Magnetic moments of SmNiB2 (P41)

The starting structure is that of LaRhC2 (P41), with La replaced by Sm, Rh replaced by Ni, and C replaced by B.

VASP relaxed the atoms and the lattice in PBE, with PBE PAW potentials (B, Ni_pv, Sm_3), a 520 eV cutoff, Gaussian smearing of 0.1 eV and 7×7×2 k-points along the computed cell's own vectors. The spins are collinear and spin–orbit coupling is left out, so no moment has an orbital part. An atom's moment is the part within a sphere round it, so the atoms' moments needn't add up to the cell's.

Computing times, on virtual CPUs of a shared Intel Xeon server
Method | k-points | Work | Runs | Total CPU time
PBE (VASP) | 7×7×2 | 1 cell of 16 atoms, relaxed | 7 | 2.3 h
A total includes any relaxation, mostly from another method's geometry, and further runs for band edges, spin states, other properties or references, whose cells and meshes can differ.

The 4f electrons of Sm are frozen in the core, as in Sm³⁺, so no computed moment includes theirs. By Hund's rules the free ion has 0.71 μB, from spin and orbit together, and a crystal's field can lower that. The PBE formation energy is against the pure elements, each relaxed by the same method, and has no fitted corrections. In a test on known compounds, such values lay typically 0.05 eV per atom from measured enthalpies, and over 0.18 in one case of ten. It doesn't show whether the crystal is stable against other compounds.

The crystal is tetragonal (P41). Its 16-atom cell in POSCAR format:
SmNiB2
1.0
3.9145 0 0
0 3.9145 0
0 0 14.8675
B Ni Sm
8 4 4
Direct
0.6237 0.3839 0.591
0.6162 0.6237 0.841
0.3839 0.3763 0.341
0.3763 0.6162 0.091
0.8858 0.3825 0.5066
0.6175 0.8858 0.7566
0.3825 0.1142 0.2566
0.1142 0.6175 0.0066
0.6291 0.6119 0.9725
0.3881 0.6291 0.2225
0.6119 0.3709 0.7225
0.3709 0.3881 0.4725
0.881 0.8816 0.3736
0.1184 0.881 0.6236
0.8816 0.119 0.1236
0.119 0.1184 0.8736

Spin moments in μB, without the 4f electrons of Sm, in the same order of atoms:
PBE: 0.00 0.00 0.00 0.00 0.00 0.00 0.00 0.00 0.00 0.00 0.00 0.00 0.00 0.00 0.00 0.00

Net spin moment of the 16-atom cell, without the 4f electrons of Sm: PBE gives 0.00 μB
Formation energy: PBE gives −0.323 eV/atom
Volume: PBE gives 14.24 Å³ per atom

In PBE the state given has no atom with a moment of 0.1 μB or more, and no gap or one of under 0.1 eV. Its spins started with sizes of 1.5 μB on Ni. The crystal was first relaxed from a start with parallel spins, and two other patterns of signs were then tried at that geometry. Both ended with much the same moments as the first. An order that wasn't tried may lie lower. The relaxation kept the symmetry of the atoms and their starting spins. Any distortions of under 0.02 Å were then averaged out.